MoIrSi (F-43m)

MoIrSi was built from MoCoSi (F-43m; itself made from NiSi2 by substitution) by replacing Co by Ir.

VASP relaxed the cell in PBE, with PBE PAW potentials (Si, Mo_sv, Ir), a 450 eV cutoff, Gaussian smearing of 0.1 eV. A copy was also relaxed with the machine-learned potential PET-OMat-S.

Computing times, on virtual CPUs of a shared server
Method | k-points | One run
PBE (VASP) | 12×12×12 | not given
r2SCAN (GPAW) | 12×12×12 | 1.9 min on 2 CPUs
PET-OMat-S | n/a | under 1 s on 1 CPU
One run is the wall time to compute the 3-atom cell from scratch, at fixed geometry with those k-points, plus any analysis of its bands, orbitals and charges, which differs between methods.

The density of states is a broadened average over interpolated bands, and can be 20% or more from the value at the Fermi level itself. The Fermi velocity is from interpolated bands, which at times puts it 10 to 20% too low.

Cubic, F-43m (No. 216), with a = 5.856 Å
Si 4d (1/4, 1/4, 3/4)
Ir 4a (0, 0, 0)
Mo 4c (1/4, 1/4, 1/4)

At 0 K, PBE finds no imaginary vibration at the zone centre.

Formation energy (eV/atom): PBE gives −0.284, PET-OMat-S gives −0.274
Volume per atom (Å³): PBE gives 16.73, PET-OMat-S gives 16.72
Bulk modulus (GPa): PBE gives 219, PET-OMat-S gives 224
Density of states at E_F (states/eV per atom): PBE gives 0.75
Shear modulus (GPa): PBE gives 66, PET-OMat-S gives 65
Debye temperature from elasticity (K): PBE gives 330, PET-OMat-S gives 326
Highest phonon at Γ (cm⁻¹): PBE gives 284, PET-OMat-S gives 290
Mean Fermi velocity (10⁵ m/s): PBE gives 3.7

It has no band gap in PBE, and the states at the Fermi level are mainly Mo d.